Relaxed structures: Hf4ZrSe10

One point defect at a time was put into Hf4ZrSe10: Se vacancy (site 1 of 3); Hf vacancy (site 2 of 2). The perfect cell has 45 atoms. Its lattice was held, and the atoms relaxed.

Hf4ZrSe10 (C2/m), relaxed in r2SCAN+D3(BJ):
{"group": "C2/m", "cell": {"a": 6.508, "b": 18.79, "c": 6.202, "beta": 90.0}, "sites": [["Hf", "4g", 0, 0.1002, 0], ["Hf", "4g", 0, 0.2999, 0], ["Se", "4i", 0.1639, 0, 0.2516], ["Se", "8j", 0.167, 0.2, 0.2507], ["Se", "8j", 0.1678, 0.3991, 0.2518], ["Zr", "2b", 0, 0.5, 0]]}

A neutral Se vacancy (site 1 of 3) in Hf4ZrSe10 (C2/m), 45-atom cell, relaxed in r2SCAN+D3(BJ):
44
Lattice="-6.508 0 -6.2023 -3.2537 -9.395 6.2018 -3.2537 9.395 6.2018" pbc="T T T"
Se -8.669 -1.904 -1.555
Se -5.449 0 -1.553
Se -8.669 1.904 -1.555
Se -8.675 -5.652 -1.538
Se -8.675 5.652 -1.538
Hf -6.486 -5.658 0.001
Hf -9.661 -3.793 0.038
Hf -6.511 -1.865 0.009
Zr -9.745 0 0.005
Hf -6.511 1.865 0.009
Hf -9.661 3.793 0.038
Hf -6.486 5.658 0.001
Zr -3.282 0 0.05
Se -7.564 -7.569 1.53
Se -7.564 7.569 1.53
Se -7.57 -3.781 1.595
Se -4.371 -1.897 1.629
Se -7.591 0 1.589
Se -1.083 0 1.612
Se -4.371 1.897 1.629
Se -7.57 3.781 1.595
Se -12.112 0 4.539
Se -5.427 -7.516 4.642
Se -5.34 -3.899 4.561
Se -5.34 3.899 4.561
Se -5.427 7.516 4.642
Se -8.671 -5.646 4.66
Se -8.629 -1.839 4.694
Se -5.523 0 4.716
Se -8.629 1.839 4.694
Se -8.671 5.646 4.66
Hf -6.337 -2.148 5.999
Zr -10.074 0 5.987
Hf -6.337 2.148 5.999
Hf -6.54 -5.727 6.243
Hf -6.54 5.727 6.243
Hf -3.34 -7.481 6.266
Hf -3.34 7.481 6.266
Se -7.545 -3.705 7.728
Se -4.408 -1.914 7.737
Se -4.408 1.914 7.737
Se -7.545 3.705 7.728
Se -4.341 -5.64 7.806
Se -4.341 5.64 7.806

A neutral Se vacancy (site 1 of 3) in Hf4ZrSe10 (C2/m), 45-atom cell, relaxed in rVV10:
44
Lattice="-6.5804 0 -6.1971 -3.2897 -9.5002 6.1963 -3.2897 9.5002 6.1963" pbc="T T T"
Se -8.773 -5.712 -1.567
Se -8.767 -1.921 -1.584
Se -5.508 0 -1.589
Se -8.767 1.921 -1.584
Se -8.773 5.712 -1.567
Hf -6.555 -5.729 0.002
Hf -9.759 -3.835 0.043
Hf -6.583 -1.882 0.005
Zr -9.85 0 0.008
Zr -3.321 0 0.046
Hf -6.583 1.882 0.005
Hf -9.759 3.835 0.043
Hf -6.555 5.729 0.002
Se -7.647 -7.656 1.562
Se -4.339 -5.751 1.559
Se -7.652 -3.82 1.627
Se -7.675 0 1.62
Se -1.099 0 1.641
Se -7.652 3.82 1.627
Se -4.339 5.751 1.559
Se -7.647 7.656 1.562
Se -4.418 -1.913 1.658
Se -4.418 1.913 1.658
Se -5.4 -3.94 4.529
Se -12.246 0 4.5
Se -5.4 3.94 4.529
Se -5.487 -7.602 4.602
Se -8.767 -5.709 4.622
Se -8.767 5.709 4.622
Se -5.487 7.602 4.602
Se -8.727 -1.856 4.662
Se -5.579 0 4.681
Se -8.727 1.856 4.662
Hf -6.402 -2.169 5.996
Zr -10.194 0 5.98
Hf -6.402 2.169 5.996
Hf -6.62 -5.795 6.236
Hf -6.62 5.795 6.236
Hf -3.385 -7.561 6.265
Hf -3.385 7.561 6.265
Se -4.389 -5.703 7.832
Se -4.456 -1.932 7.767
Se -4.456 1.932 7.767
Se -4.389 5.703 7.832

A neutral Hf vacancy (site 2 of 2) in Hf4ZrSe10 (C2/m), 45-atom cell, spin-polarized, relaxed in r2SCAN+D3(BJ) (doubtful: the cell, or its vacuum, may be too small for this result):
{"group": "C2", "cell": {"a": 14.007, "b": 18.79, "c": 8.99, "beta": 105.94}, "sites": [["Hf", "2b", 0, 0.2261, 0.5], ["Hf", "2b", 0, 0.4318, 0.5], ["Hf", "2b", 0, 0.6354, 0.5], ["Hf", "4c", 0.1593, 0.1341, 0.8471], ["Hf", "4c", 0.1596, 0.9323, 0.8471], ["Hf", "4c", 0.1649, 0.7337, 0.8296], ["Hf", "4c", 0.1689, 0.5334, 0.8248], ["Se", "4c", 0.0167, 0.033, 0.8706], ["Se", "4c", 0.0212, 0.2345, 0.8059], ["Se", "4c", 0.0231, 0.831, 0.8087], ["Se", "4c", 0.0271, 0.4352, 0.805], ["Se", "4c", 0.028, 0.6326, 0.8052], ["Se", "4c", 0.1295, 0.1236, 0.5497], ["Se", "4c", 0.1319, 0.9438, 0.5527], ["Se", "4c", 0.1374, 0.5334, 0.5198], ["Se", "4c", 0.1376, 0.3311, 0.5239], ["Se", "4c", 0.1388, 0.7349, 0.5258], ["Se", "4c", 0.1966, 0.9316, 0.1574], ["Se", "4c", 0.1966, 0.1357, 0.1568], ["Se", "4c", 0.1987, 0.729, 0.1369], ["Se", "4c", 0.1994, 0.3363, 0.1396], ["Se", "4c", 0.2027, 0.5335, 0.1295], ["Zr", "2b", 0, 0.8424, 0.5], ["Zr", "4c", 0.1647, 0.3328, 0.8308]]}

A neutral Hf vacancy (site 2 of 2) in Hf4ZrSe10 (C2/m), 45-atom cell, spin-polarized, relaxed in rVV10 (doubtful):
{"group": "C2", "cell": {"a": 14.031, "b": 19.0, "c": 9.039, "beta": 105.32}, "sites": [["Hf", "2b", 0, 0.2254, 0.5], ["Hf", "2b", 0, 0.4317, 0.5], ["Hf", "2b", 0, 0.6355, 0.5], ["Hf", "4c", 0.1611, 0.1339, 0.8406], ["Hf", "4c", 0.1613, 0.9327, 0.8414], ["Hf", "4c", 0.1657, 0.7335, 0.8305], ["Hf", "4c", 0.1683, 0.5334, 0.8266], ["Se", "4c", 0.018, 0.0331, 0.8651], ["Se", "4c", 0.021, 0.2338, 0.8076], ["Se", "4c", 0.0225, 0.8319, 0.81], ["Se", "4c", 0.025, 0.4346, 0.8067], ["Se", "4c", 0.0256, 0.633, 0.8069], ["Se", "4c", 0.1351, 0.1261, 0.5459], ["Se", "4c", 0.1363, 0.9412, 0.5475], ["Se", "4c", 0.1391, 0.5333, 0.5198], ["Se", "4c", 0.1392, 0.3312, 0.5222], ["Se", "4c", 0.1403, 0.7348, 0.5238], ["Se", "4c", 0.1949, 0.7308, 0.1382], ["Se", "4c", 0.1952, 0.932, 0.1558], ["Se", "4c", 0.1954, 0.1353, 0.1552], ["Se", "4c", 0.1958, 0.3349, 0.1408], ["Se", "4c", 0.1978, 0.5333, 0.1327], ["Zr", "2b", 0, 0.8422, 0.5], ["Zr", "4c", 0.1656, 0.3331, 0.8312]]}
